Monoclinic Pt4CoNiCu8 from first principles

This crystal was modelled from Pt2NiCu4 (R-3m; itself made from Cu by substitution) by replacing 50% of the Ni by Co in an ordered pattern.

How was it computed?
The geometry is from r2SCAN (VASP, 500 eV cutoff) under symmetry constraints. Values from PBEsol (VASP) and the machine-learned potential PET-OMat-S follow a separate relaxation.

Computing times, on virtual CPUs of a shared Intel Xeon server
Method | k-points | One run
r2SCAN (VASP) | 11×7×2 | 15 min on 16 CPUs
PBEsol (VASP) | 11×7×2 | 3 min on 16 CPUs
PET-OMat-S | n/a | under 1 s on 1 CPU
One run is the wall time to compute the 14-atom cell from scratch, at fixed geometry with those k-points, plus any analysis of its bands, orbitals and charges, which differs between methods.

r2SCAN tends to overstate a metal's moments. The spins were started parallel, and another order may lie lower.

Where are the atoms?
The crystal is monoclinic (P2/m). Its primitive cell in extended XYZ format, in Å:
14
Lattice="-1.3317 -2.3065 0 -3.977 2.2961 0.0088 1.3499 -0.7793 -14.6704" pbc="T T T"
Co 0.009 -1.543 -7.335
Ni -1.314 0.758 -7.331
Cu -2.638 1.523 -5.344
Cu -1.323 -0.774 -5.363
Cu 0.011 -0.006 -9.317
Cu -2.636 -0.016 -9.298
Cu 0.019 -1.549 -13.683
Cu -1.306 0.754 -13.683
Cu -3.978 0.759 -0.978
Cu -1.321 0.763 -0.979
Pt 0.006 -0.004 -3.171
Pt -2.647 -0.01 -3.161
Pt -2.633 1.52 -11.491
Pt -1.312 -0.78 -11.501

What does the calculation predict?
Property | r2SCAN | PBEsol | PET-OMat-S
Formation energy (eV/atom) | −0.051 | −0.026 | −0.041
Spin moment per atom (μB) | 0.17 | 0.15 | n/a
Volume per atom (Å³) | 12.81 | 12.55 | 13.02
Bulk modulus (GPa) | n/a | n/a | 176

It has no band gap in r2SCAN.

What is known of its stability?
At 0 K, PET-OMat-S finds no imaginary vibration at the zone centre.